Relaxed structures: PbTiO3

Hydrostatic pressure was applied to PbTiO3. The atoms and the lattice relaxed at each pressure.

PbTiO3 (P4mm), at 4 GPa, relaxed in PBEsol (Quantum ESPRESSO):
{"group": "P4mm", "cell": {"a": 3.872, "c": 3.988}, "sites": [["O", "1b", 0.5, 0.5, 0.0189], ["O", "2c", 0, 0.5, 0.5075], ["Pb", "1a", 0, 0, 0.0898], ["Ti", "1b", 0.5, 0.5, 0.5664]]}

PbTiO3 (P4mm), at 4 GPa, relaxed in r2SCAN (VASP):
{"group": "P4mm", "cell": {"a": 3.881, "c": 4.037}, "sites": [["O", "1b", 0.5, 0.5, 0.0151], ["O", "2c", 0, 0.5, 0.5019], ["Pb", "1a", 0, 0, 0.1027], ["Ti", "1b", 0.5, 0.5, 0.5686]]}

PbTiO3 (P4mm), at 8 GPa, relaxed in PBEsol (Quantum ESPRESSO):
{"group": "P4mm", "cell": {"a": 3.856, "c": 3.92}, "sites": [["O", "1b", 0.5, 0.5, 0.0257], ["O", "2c", 0, 0.5, 0.5134], ["Pb", "1a", 0, 0, 0.0769], ["Ti", "1b", 0.5, 0.5, 0.5608]]}

PbTiO3 (P4mm), at 8 GPa, relaxed in r2SCAN (VASP):
{"group": "P4mm", "cell": {"a": 3.867, "c": 3.954}, "sites": [["O", "1b", 0.5, 0.5, 0.0227], ["O", "2c", 0, 0.5, 0.5077], ["Pb", "1a", 0, 0, 0.0896], ["Ti", "1b", 0.5, 0.5, 0.5624]]}

PbTiO3 (P4mm), at 12 GPa, relaxed in PBEsol (Quantum ESPRESSO):
{"group": "P4mm", "cell": {"a": 3.838, "c": 3.875}, "sites": [["O", "1b", 0.5, 0.5, 0.03], ["O", "2c", 0, 0.5, 0.5182], ["Pb", "1a", 0, 0, 0.0672], ["Ti", "1b", 0.5, 0.5, 0.5566]]}

PbTiO3 (P4mm), at 12 GPa, relaxed in r2SCAN (VASP):
{"group": "P4mm", "cell": {"a": 3.85, "c": 3.9}, "sites": [["O", "1b", 0.5, 0.5, 0.0276], ["O", "2c", 0, 0.5, 0.5131], ["Pb", "1a", 0, 0, 0.079], ["Ti", "1b", 0.5, 0.5, 0.5574]]}
